Relaxed structures: In2Al3As5

Films of In2Al3As5 with (11-20) faces were cut to different thicknesses. Each has the bulk's composition, and bare surfaces. Indices refer to the conventional cell of the ordered crystal (R3m). On the cubic axes of the simpler crystal in which Al and In aren't told apart, (11-20) is of the type {110}. The in-plane lattice was held at the bulk's, and all atoms relaxed.

The (11-20) surface of In2Al3As5 (R3m), 4.1 Å film, relaxed in PBEsol (VASP):
20
Lattice="17.0604 -0.0002 0 -1 7.0841 0 0 0 15.0645" pbc="T T F"
As 1.683 3.951 6.12
As 4.817 6.934 6.091
As 15.895 1.169 6.348
As 9.022 2.765 6.326
As 11.95 5.498 6.359
Al -0.396 3.317 7.231
In 2.547 6.185 7.179
Al 13.758 0.512 7.307
In 6.701 2.009 7.28
Al 9.811 4.851 7.324
Al 10.311 1.309 7.74
Al 13.258 4.054 7.758
In 6.201 5.551 7.784
Al -0.896 6.859 7.834
In 3.047 2.643 7.885
As 12.45 1.956 8.705
As 15.395 4.711 8.716
As 8.522 6.307 8.738
As 2.183 0.409 8.945
As 5.317 3.392 8.974

The (11-20) surface of In2Al3As5 (R3m), 6.2 Å film, relaxed in PBEsol (VASP):
30
Lattice="17.0604 -0.0002 0 -1 7.0841 0 0 0 17.129" pbc="T T F"
As 1.797 3.765 6.127
As 5.058 6.683 6.118
As 16.023 1.025 6.349
As 9.256 2.567 6.342
As 12.126 5.331 6.36
In 2.56 6.187 6.745
In 6.733 2.023 6.808
Al -0.45 3.325 6.943
Al 13.736 0.525 6.994
Al 9.83 4.847 7.002
Al 16.78 0.146 8.564
As 2.189 0.417 8.564
Al 9.991 1.679 8.564
As 12.469 1.952 8.564
In 2.638 3.01 8.564
As 5.29 3.357 8.564
Al 12.911 4.434 8.564
As 15.391 4.736 8.564
In 5.878 5.93 8.564
As 8.546 6.271 8.564
Al 13.736 0.525 10.135
Al 9.83 4.847 10.127
Al -0.45 3.325 10.186
In 6.733 2.023 10.321
In 2.56 6.187 10.384
As 16.023 1.025 10.78
As 9.256 2.567 10.787
As 12.126 5.331 10.769
As 1.797 3.765 11.002
As 5.058 6.683 11.011

The (11-20) surface of In2Al3As5 (R3m), 8.3 Å film, relaxed in PBEsol (VASP):
40
Lattice="17.0604 -0.0002 0 -1 7.0841 0 0 0 19.1935" pbc="T T F"
As 1.77 3.777 6.043
As 5.043 6.697 6.011
As 15.999 1.032 6.373
As 9.289 2.565 6.353
As 12.126 5.339 6.387
In 2.602 6.131 6.817
In 6.802 1.946 6.911
Al -0.398 3.287 7.055
Al 13.768 0.482 7.162
Al 9.885 4.795 7.162
In 2.776 2.912 8.334
In 5.953 5.827 8.343
Al 16.864 0.071 8.468
Al 10.037 1.597 8.491
Al 12.983 4.364 8.48
As 2.247 0.365 8.608
As 5.377 3.288 8.614
As 15.441 4.688 8.642
As 8.573 6.221 8.641
As 12.497 1.912 8.667
As 11.997 5.454 10.526
As 15.941 1.146 10.552
As 9.073 2.679 10.553
As 1.747 3.907 10.585
As 4.877 6.83 10.579
Al 13.483 0.822 10.713
Al 16.364 3.613 10.725
Al 9.537 5.139 10.702
In 6.453 2.285 10.851
In 2.276 6.454 10.859
Al 10.385 1.253 12.032
Al 13.268 4.024 12.031
Al -0.898 6.829 12.138
In 6.303 5.488 12.283
In 3.102 2.589 12.376
As 12.626 1.797 12.806
As 15.499 4.574 12.82
As 8.789 6.107 12.84
As 2.27 0.235 13.151
As 5.543 3.155 13.183
